Crystal record: Ga4AlAs3Sb2 (R3m)

The starting structure is that of GaAs (F-43m), with 1/5 of the Ga replaced by Al and 2/5 of the As replaced by Sb in one ordered arrangement.

Method
VASP relaxed the cell in r2SCAN, with PBE PAW potentials (Al, Ga_d, As, Sb), a 450 eV cutoff, Gaussian smearing of 0.02 eV. That geometry also served for the hybrid HSE06 (VASP). A copy was also relaxed with PBEsol (VASP).

Computing times, on virtual CPUs of a shared Intel Xeon server
Method | k-points | One run
r2SCAN (VASP) | 7×7×7 | 5.4 min on 2 CPUs
PBEsol (VASP) | 7×7×7 | 5 min on 1 CPU
revTPSS (VASP) | 7×7×7 | 9.5 min on 2 CPUs
HSE06 (VASP) | 4×4×4 | 11 min on 16 CPUs
One run is the wall time to compute the 10-atom cell from scratch, at fixed geometry with those k-points, plus any analysis of its bands, orbitals and charges, which differs between methods.

Spin-orbit coupling is left out of the properties listed below, though the crystal holds Sb.

Properties
Property | Method and value
Band gap (eV) | r2SCAN gives 0.00, HSE06 gives 0.32, PBEsol gives 0.00
Formation energy (eV/atom) | r2SCAN gives −0.337, PBEsol gives −0.203
Volume per atom (Å³) | r2SCAN gives 25.30, PBEsol gives 25.16
Bulk modulus (GPa) | PBEsol gives 60

It has no band gap in r2SCAN.

Stability
At 0 K, PBEsol finds no imaginary vibration at the zone centre.

Structure
The crystal is trigonal (R3m). Its primitive cell in JSON:
{"lattice_angstrom": [[-2.0763, 3.5962, 0.0], [2.0763, 3.5962, 0.0], [-2.0763, -1.1987, -16.9386]], "species": ["Al", "Ga", "Ga", "Ga", "Ga", "As", "As", "As", "Sb", "Sb"], "fractional": [[0.1951, 0.6097, 0.4146], [0.0046, 0.9907, 0.9861], [0.6001, 0.7999, 0.1998], [0.7983, 0.4035, 0.6052], [0.4015, 0.197, 0.7955], [0.1468, 0.7064, 0.5596], [0.7499, 0.5002, 0.7504], [0.3531, 0.2938, 0.9408], [0.9524, 0.0951, 0.1427], [0.5482, 0.9036, 0.3554]]}